Computed properties of SrCu3O4 (Cmmm)

The starting structure is a calculated one, made by putting other elements into a structure from the Materials Project or the Crystallography Open Database and relaxing it with the learned potential PET-OMat.

r2SCAN: meta-GGA DFT (our DFT code), gave the structure
PBEsol: plane-wave DFT (our DFT code), relaxed for itself
PBEsol+SOC: plane-wave DFT (VASP), at the r2SCAN geometry

Computing times, on virtual CPUs of a shared AMD EPYC server
Method | k-points | One run
r2SCAN (our DFT code) | 8×8×11 | 2.5 min on 1 CPU
r2SCAN (VASP) | 8×8×11 | not given
PBEsol (our DFT code) | 8×8×11 | 90 s on 1 CPU
PBEsol+SOC (VASP) | 8×8×11 | not given
r2SCAN-L (VASP) | 8×8×11 | not given
r2SCAN+rVV10 (our DFT code) | 8×8×11 | 88 s on 1 CPU
HSE06 (VASP) | 5×5×6 | not given
PBEsol+DMFT (w2dynamics) | 10×8×8 | not given
One run is the wall time to compute the 8-atom cell from scratch, at fixed geometry with those k-points, plus any analysis of its bands, orbitals and charges, which differs between methods. DMFT's k-points and times are for primitive cells, which can have fewer atoms, and one run covers its bands and all the iterations of its loop.

The spins were started parallel, and another order may lie lower.

The crystal is orthorhombic (Cmmm). Its primitive cell in extended XYZ format, in Å:
8
Lattice="2.7346 -5.4582 0 2.7346 5.4582 0 0 0 3.5585" pbc="T T T"
O 1.381 1.376 1.779
O 4.088 -1.376 1.779
O 1.381 -1.376 1.779
O 4.088 1.376 1.779
Cu 2.735 0 1.779
Cu 2.735 -2.74 1.779
Cu 2.735 2.74 1.779
Sr 0 0 0

At 0 K, PBEsol finds no imaginary vibration at the zone centre, though the machine-learned potential MACE-MPA-0 finds a vibration that is very soft or unstable.

Property | r2SCAN | PBEsol | PBEsol+SOC
Band gap (eV) | 0.47 | 0.00 | 0.00
Formation energy (eV/atom) | −1.330 | −1.151 | n/a
Spin moment per atom (μB) | 0.12 | 0.06 | 0.06
Volume per atom (Å³) | 13.28 | 13.14 | n/a

In r2SCAN the valence edge is mainly O p and Cu d; the conduction edge is mainly Cu d. The hybrid HSE06 in our DFT code has no result, as its electronic state failed the program's own checks. The hybrid HSE12s in our DFT code has no result, as its electronic state failed the program's own checks. Dynamical mean-field theory (PBEsol+DMFT in w2dynamics; U = 9.4 eV and J = 0.98 eV on Cu d; a static U of 8 eV on O p) describes the paramagnet at 600 K. Such results depend on U and J, and some true Mott insulators stay metals. The paramagnet is a metal whose quasiparticles are damped, so its mass enhancement is rough. It has a mass enhancement of 3.4 and no large unscreened d moment. These are doubtful, since the loop parted the Cu sites' d counts by 0.7 electrons, which may be an artefact of its fixed density.

A sample of this composition has been made, with a cell that fits P4/mmm (Takatsu et al., 2020).